Orthorhombic BaSrFe4P2As2 from first principles

This crystal was modelled from SrFe2PAs (I4mm) by replacing 50% of the Sr by Ba in an ordered pattern.

r2SCAN: meta-GGA DFT (our DFT code), gave the structure
HSE06: hybrid DFT (our DFT code), relaxed for itself
PBEsol: plane-wave DFT (our DFT code), relaxed for itself

Computing times, on virtual CPUs of a shared AMD EPYC server
Method | k-points | One run
r2SCAN (our DFT code) | 6×6×6 | 1.9 min on 1 CPU
r2SCAN (VASP) | 6×6×6 | not given
PBEsol (our DFT code) | 6×6×6 | 84 s on 1 CPU
TPSS (VASP) | 6×6×6 | not given
r2SCAN-L (VASP) | 6×6×6 | not given
HSE06 (our DFT code) | 6×6×6 | 2.2 min on 6 CPUs
HISS+SOC (our DFT code) | 6×6×6 | 7.1 min on 16 CPUs
PBEsol+DMFT (w2dynamics) | 6×8×8 | not given
One run is the wall time to compute the 10-atom cell from scratch, at fixed geometry with those k-points, plus any analysis of its bands, orbitals and charges, which differs between methods. DMFT's k-points and times are for primitive cells, which can have fewer atoms, and one run covers its bands and all the iterations of its loop.

The properties listed below are for a state with no moment on Fe. The formation energy's elemental references include orthorhombic P. HSE06 tends to make a metal's bands too wide and its moments too large, so a GGA is often nearer to measurement. The density of states is a broadened average over interpolated bands, and can be 20% or more from the value at the Fermi level itself.

Property | Method and value
Formation energy (eV/atom) | r2SCAN gives −0.567, HSE06 gives −0.183, PBEsol gives −0.758
Volume per atom (Å³) | r2SCAN gives 17.95, HSE06 gives 17.57, PBEsol gives 17.36
Bulk modulus (GPa) | HSE06 gives 91, PBEsol gives 93
Density of states within 0.4 eV of E_F (states/eV per atom) | r2SCAN gives 0.64, HSE06 gives 0.32, PBEsol gives 0.69
Shear modulus (GPa) | HSE06 gives 60, PBEsol gives 54
Debye temperature from elasticity (K) | HSE06 gives 393, PBEsol gives 374

It has no band gap in r2SCAN, and the states at the Fermi level are mainly Fe d. It has none in HSE06 or HISS+SOC either. Dynamical mean-field theory (PBEsol+DMFT in w2dynamics; U = 6.6 eV and J = 0.82 eV on Fe d; a static U of 2 eV on As p and 2 eV on P p) describes the paramagnet at 600 K. Such results depend on U and J, and some true Mott insulators stay metals. The paramagnet is a Fermi liquid. It has a mass enhancement of 1.4 and no large unscreened d moment.

At 0 K, r2SCAN finds no imaginary vibration at the zone centre. Its r2SCAN energy of mixing from SrFe2PAs and BaFe2PAs in the I4mm structure is +11 meV/atom.

The crystal is orthorhombic (Amm2). Its primitive cell in fractional coordinates:
a, b, c = 5.433, 5.433, 6.66 Å; α, β, γ = 114.07°, 90°, 90°
P 0.5 0.1565 0.313
P 0 0.6564 0.3128
Fe 0.7495 0.4904 0.4803
Fe 0.2505 0.9899 0.4803
Fe 0.7495 0.9899 0.4803
Fe 0.2505 0.4904 0.4803
As 0 0.3441 0.6882
As 0.5 0.8444 0.6888
Ba 0 0.999 0.998
Sr 0.5 0.5013 0.0025